Relaxed structures: Li2Co3TaO8

A uniaxial stress strained Li2Co3TaO8 along [0001]. Positive strain is tensile. Indices refer to the conventional cell of the ordered crystal (R-3m). On the cubic axes of the simpler crystal in which Co and Ta aren't told apart, [0001] is of the type <111>. The atoms and the rest of the lattice relaxed, so that the only stress is the imposed one.

Li2Co3TaO8 (R-3m), -2% uniaxial strain along [0001], relaxed in PBEsol (VASP):
{"group": "R-3m", "cell": {"a": 5.799, "c": 13.591}, "sites": [["Co", "9e", 0, 0.5, 0], ["Li", "6c", 0, 0, 0.1206], ["O", "6c", 0, 0, 0.2653], ["O", "18h", 0.0226, 0.5113, 0.2577], ["Ta", "3b", 0, 0, 0.5]]}

Li2Co3TaO8 (R-3m), -1% uniaxial strain along [0001], relaxed in PBEsol (VASP):
{"group": "R-3m", "cell": {"a": 5.784, "c": 13.73}, "sites": [["Co", "9e", 0, 0.5, 0], ["Li", "6c", 0, 0, 0.1215], ["O", "6c", 0, 0, 0.2658], ["O", "18h", 0.023, 0.5115, 0.2575], ["Ta", "3b", 0, 0, 0.5]]}

Li2Co3TaO8 (R-3m), +1% uniaxial strain along [0001], relaxed in PBEsol (VASP):
{"group": "R-3m", "cell": {"a": 5.756, "c": 14.007}, "sites": [["Co", "9e", 0, 0.5, 0], ["Li", "6c", 0, 0, 0.123], ["O", "6c", 0, 0, 0.2667], ["O", "18h", 0.024, 0.512, 0.2572], ["Ta", "3b", 0, 0, 0.5]]}

Li2Co3TaO8 (R-3m), +2% uniaxial strain along [0001], relaxed in PBEsol (VASP):
{"group": "R-3m", "cell": {"a": 5.742, "c": 14.146}, "sites": [["Co", "9e", 0, 0.5, 0], ["Li", "6c", 0, 0, 0.1236], ["O", "6c", 0, 0, 0.2672], ["O", "18h", 0.0245, 0.5123, 0.2571], ["Ta", "3b", 0, 0, 0.5]]}

Li2Co3TaO8 (R-3m), +2% uniaxial strain along [0001], other dimensions held, relaxed in PBEsol (VASP):
{"group": "R-3m", "cell": {"a": 5.77, "c": 14.146}, "sites": [["Co", "9e", 0, 0.5, 0], ["Li", "6c", 0, 0, 0.123], ["O", "6c", 0, 0, 0.2675], ["O", "18h", 0.0257, 0.5128, 0.2571], ["Ta", "3b", 0, 0, 0.5]]}
